Monoclinic Hf2ZrTaTi8 from first principles

This crystal was modelled from HfZrTi4 (Immm) by replacing 50% of the Zr by Ta in an ordered pattern.

Our DFT code relaxed the cell in r2SCAN, with our DFT code's soft PAW datasets, plane waves to 500 eV, Gaussian smearing of 0.1 eV. A copy was also relaxed with the hybrid HSE06 (our DFT code), PBEsol (our DFT code) and the machine-learned potential SevenNet-l3i5.

Computing times, on virtual CPUs of a shared Intel Xeon server
Method | k-points | One run
r2SCAN (our DFT code) | 7×7×5 | 4.5 min on 2 CPUs
PBEsol (our DFT code) | 7×7×5 | 3.3 min on 1 CPU
OFR2 (VASP) | 7×7×5 | not given
r2SCAN+SOC (our DFT code) | 7×7×5 | 8.8 min on 4 CPUs
HSE06 (our DFT code) | 7×7×5 | 3 min on 16 CPUs
HSE12s (our DFT code) | 7×7×5 | 3.4 min on 16 CPUs
SevenNet-l3i5 | n/a | under 1 s on 1 CPU
One run is the wall time to compute the 12-atom cell from scratch, at fixed geometry with those k-points, plus any analysis of its bands, orbitals and charges, which differs between methods.

HSE06 tends to make a metal's bands too wide and its moments too large, so a GGA is often nearer to measurement. The density of states is a broadened average over interpolated bands, and can be 20% or more from the value at the Fermi level itself.

{"space_group": "C2/m (No. 12)", "abc_angstrom": [7.528, 8.094, 7.516], "angles": [90, 102.86, 90], "sites": [["Ti", "8j", 0.3743, 0.3327, 0.1196], ["Ti", "8j", 0.1251, 0.3351, 0.3676], ["Ta", "2b", 0, 0.5, 0], ["Zr", "2c", 0, 0, 0.5], ["Hf", "4i", 0.2568, 0, 0.2535]]}

Property | r2SCAN | HSE06 | PBEsol | SevenNet-l3i5
Formation energy (eV/atom) | 0.030 | 0.044 | 0.031 | 0.009
Volume per atom (Å³) | 18.60 | 18.62 | 18.02 | 18.77
Bulk modulus (GPa) | n/a | n/a | 123 | 112
Density of states within 0.4 eV of E_F (states/eV per atom) | 1.06 | 0.76 | 1.16 | n/a
Shear modulus (GPa) | n/a | n/a | 48 | 19
Debye temperature from elasticity (K) | n/a | n/a | 316 | 205

It has no band gap in r2SCAN, and the states at the Fermi level are mainly Ti d. It has none in HSE06 or HSE12s either.

At 0 K, r2SCAN finds no imaginary vibration at the zone centre. In r2SCAN it is unstable against its elements.